Triclinic TiVMo2S8 from first principles

This crystal was derived from VSnS4 (C2/m; itself made from SnS2 by substitution) by replacing Sn by Mo, then replacing 50% of the V by Ti in an ordered pattern.

Method
Structure relaxed by rVV10 in our DFT code. Relaxed separately: r2SCAN+rVV10 (our DFT code).

Computing times, on virtual CPUs of a shared Intel Xeon (Granite Rapids) server
Method | k-points | One run
rVV10 (our DFT code) | 6×6×5 | 95 s on 8 CPUs
r2SCAN+rVV10 (our DFT code) | 6×6×5 | 3.4 min on 8 CPUs
One run is the wall time to compute the 12-atom cell from scratch, at fixed geometry with those k-points, plus any analysis of its bands, orbitals and charges, which differs between methods.

A machine-learned potential finds that this structure, once disturbed, distorts and gains at least 28 meV per atom. The density of states is a broadened average over interpolated bands, and can be 20% or more from the value at the Fermi level itself. The formation energy's elemental references include the S8 molecule. Bulk TiVMo2S8 was computed with parallel spins. At its relaxed geometry under rVV10, the lower of two antiparallel starts ends within 15 meV per magnetic atom, so the true order is left open. The geometry comes from the rVV10 functional, which tends to make lattice constants too large, by up to about 3%.

Properties
Property | rVV10 | r2SCAN+rVV10
Formation energy (eV/atom) | −0.944 | n/a
Spin moment per atom (μB) | 0.08 | 0.14
Volume per atom (Å³) | 18.41 | n/a
Density of states within 0.4 eV of E_F (states/eV per atom) | 0.60 | 0.50

It has no band gap in rVV10, and the states at the Fermi level are mainly Mo d, S p and V d. Local-orbital vdW-DF in the program SIESTA disagrees on the volume per atom, giving 20.01 Å³. The hybrid HSE03 in our DFT code has no result, as its electronic state failed the program's own checks.

Structure
The crystal is triclinic (P-1). Its primitive cell in extended XYZ format, in Å:
12
Lattice="0.0009 6.5992 0.0002 2.6022 -3.2994 -5.0875 -3.9132 1.649 -5.2098" pbc="T T T"
S -1.702 4.925 -6.244
S -1.704 1.673 -6.244
S 0.392 0.024 -4.053
S 0.394 3.276 -4.053
S -0.387 -0.001 -8.741
S -0.42 3.3 -8.727
S -0.923 4.95 -1.556
S -0.89 1.649 -1.57
Ti 1.301 -1.65 -2.544
V 1.302 1.65 -2.544
Mo 0 0 0
Mo 0 3.3 0